Relaxed structures: MgTi2O4

The amount of Ni in MgTi2O4 was varied, by putting it in place of one Ti atom in cells of 28 and 14 atoms. In each cell the atoms and the lattice relaxed.

MgTi2O4 (Fd-3m), relaxed in PBEsol+U (VASP):
{"group": "Fd-3m", "origin": 2, "cell": {"a": 8.506}, "sites": [["Mg", "8a", 0.125, 0.125, 0.125], ["O", "32e", 0.0078, 0.0078, 0.7422], ["Ti", "16d", 0, 0, 0.5]]}

MgTi2O4 (Fd-3m), relaxed in HSE06 (our DFT code):
{"group": "Fd-3m", "origin": 2, "cell": {"a": 8.44}, "sites": [["Mg", "8a", 0.125, 0.125, 0.125], ["O", "32e", 0.0095, 0.0095, 0.7405], ["Ti", "16d", 0, 0, 0.5]]}

MgTi2O4 (Fd-3m), relaxed in HSE12 (our DFT code):
{"group": "Fd-3m", "origin": 2, "cell": {"a": 8.428}, "sites": [["Mg", "8a", 0.125, 0.125, 0.125], ["O", "32e", 0.0098, 0.0098, 0.7402], ["Ti", "16d", 0, 0, 0.5]]}

Ni substituting for Ti in MgTi2O4 (Fd-3m), 12.5% Ni, spin-polarized, relaxed in r2SCAN (our DFT code):
{"group": "P2/m", "cell": {"a": 6.026, "b": 5.956, "c": 8.457, "beta": 90.39}, "sites": [["Mg", "2m", 0.2437, 0, 0.8795], ["Mg", "2n", 0.2445, 0.5, 0.628], ["Ni", "1c", 0, 0, 0.5], ["O", "2m", 0.0206, 0, 0.2531], ["O", "2m", 0.4944, 0, 0.2531], ["O", "2n", 0.024, 0.5, 0.2368], ["O", "2n", 0.4797, 0.5, 0.2425], ["O", "4o", 0.2511, 0.2684, 0.0143], ["O", "4o", 0.253, 0.2362, 0.4889], ["Ti", "1b", 0, 0.5, 0], ["Ti", "1e", 0.5, 0.5, 0], ["Ti", "1g", 0.5, 0, 0.5], ["Ti", "4o", 0.2565, 0.2373, 0.257]]}

Ni substituting for Ti in MgTi2O4 (Fd-3m), 12.5% Ni, spin-polarized, relaxed in PBEsol (our DFT code) (doubtful):
{"group": "P2/m", "cell": {"a": 5.975, "b": 5.936, "c": 8.424, "beta": 90.92}, "sites": [["Mg", "2m", 0.2498, 0, 0.8708], ["Mg", "2n", 0.2505, 0.5, 0.6194], ["Ni", "1c", 0, 0, 0.5], ["O", "2m", 0.0276, 0, 0.2508], ["O", "2m", 0.4834, 0, 0.2611], ["O", "2n", 0.0145, 0.5, 0.2458], ["O", "2n", 0.4825, 0.5, 0.2397], ["O", "4o", 0.2522, 0.2667, 0.0074], ["O", "4o", 0.2613, 0.2325, 0.4852], ["Ti", "1b", 0, 0.5, 0], ["Ti", "1e", 0.5, 0.5, 0], ["Ti", "1g", 0.5, 0, 0.5], ["Ti", "4o", 0.2469, 0.2519, 0.2475]]}

Ni substituting for Ti in MgTi2O4 (Fd-3m), 12.5% Ni, spin-polarized, relaxed in HSE06 (our DFT code):
{"group": "P2/m", "cell": {"a": 6.051, "b": 5.931, "c": 8.464, "beta": 90.46}, "sites": [["Mg", "2m", 0.2443, 0, 0.8812], ["Mg", "2n", 0.2439, 0.5, 0.628], ["Ni", "1c", 0, 0, 0.5], ["O", "2m", 0.0217, 0, 0.2516], ["O", "2m", 0.4917, 0, 0.2497], ["O", "2n", 0.0257, 0.5, 0.2368], ["O", "2n", 0.4777, 0.5, 0.2447], ["O", "4o", 0.2505, 0.2377, 0.4864], ["O", "4o", 0.2524, 0.2681, 0.0169], ["Ti", "1b", 0, 0.5, 0], ["Ti", "1e", 0.5, 0.5, 0], ["Ti", "1g", 0.5, 0, 0.5], ["Ti", "4o", 0.257, 0.2355, 0.2578]]}

Ni substituting for Ti in MgTi2O4 (Fd-3m), 12.5% Ni, spin-polarized, relaxed in HSE12 (our DFT code):
{"group": "P2/m", "cell": {"a": 6.046, "b": 5.968, "c": 8.468, "beta": 90.55}, "sites": [["Mg", "2m", 0.2479, 0, 0.6235], ["Mg", "2n", 0.2536, 0.5, 0.8743], ["Ni", "1a", 0, 0, 0], ["O", "2m", 0.0179, 0, 0.2452], ["O", "2m", 0.4832, 0, 0.2436], ["O", "2n", 0.014, 0.5, 0.2642], ["O", "2n", 0.4797, 0.5, 0.258], ["O", "4o", 0.2522, 0.2682, 0.4831], ["O", "4o", 0.257, 0.2369, 0.0156], ["Ti", "1d", 0.5, 0, 0], ["Ti", "1f", 0, 0.5, 0.5], ["Ti", "1h", 0.5, 0.5, 0.5], ["Ti", "4o", 0.2482, 0.2463, 0.2455]]}

Ni substituting for Ti in MgTi2O4 (Fd-3m), 25% Ni, spin-polarized, relaxed in r2SCAN (our DFT code) (doubtful):
{"group": "R-3m", "cell": {"a": 5.943, "c": 14.746}, "sites": [["Mg", "6c", 0, 0, 0.1241], ["Ni", "3b", 0, 0, 0.5], ["O", "6c", 0, 0, 0.2573], ["O", "18h", 0.0225, 0.5113, 0.2565], ["Ti", "9e", 0, 0.5, 0]]}

Ni substituting for Ti in MgTi2O4 (Fd-3m), 25% Ni, spin-polarized, relaxed in PBEsol (our DFT code):
{"group": "R-3m", "cell": {"a": 5.931, "c": 14.682}, "sites": [["Mg", "6c", 0, 0, 0.1234], ["Ni", "3b", 0, 0, 0.5], ["O", "6c", 0, 0, 0.258], ["O", "18h", 0.0223, 0.5111, 0.2578], ["Ti", "9e", 0, 0.5, 0]]}

Ni substituting for Ti in MgTi2O4 (Fd-3m), 25% Ni, spin-polarized, relaxed in PBEsol+U (VASP) (doubtful):
{"group": "R-3m", "cell": {"a": 5.995, "c": 14.58}, "sites": [["Mg", "6c", 0, 0, 0.3791], ["Ni", "3a", 0, 0, 0], ["O", "6c", 0, 0, 0.2425], ["O", "18h", 0.0243, 0.5122, 0.7578], ["Ti", "9d", 0, 0.5, 0.5]]}

Ni substituting for Ti in MgTi2O4 (Fd-3m), 25% Ni, spin-polarized, relaxed in HSE06 (our DFT code):
{"group": "R-3m", "cell": {"a": 5.958, "c": 14.727}, "sites": [["Mg", "6c", 0, 0, 0.1236], ["Ni", "3b", 0, 0, 0.5], ["O", "6c", 0, 0, 0.2586], ["O", "18h", 0.0249, 0.5125, 0.2567], ["Ti", "9e", 0, 0.5, 0]]}

Ni substituting for Ti in MgTi2O4 (Fd-3m), 25% Ni, spin-polarized, relaxed in HSE12 (our DFT code):
{"group": "R-3m", "cell": {"a": 5.95, "c": 14.699}, "sites": [["Mg", "6c", 0, 0, 0.1234], ["Ni", "3b", 0, 0, 0.5], ["O", "6c", 0, 0, 0.2586], ["O", "18h", 0.0252, 0.5126, 0.2567], ["Ti", "9e", 0, 0.5, 0]]}
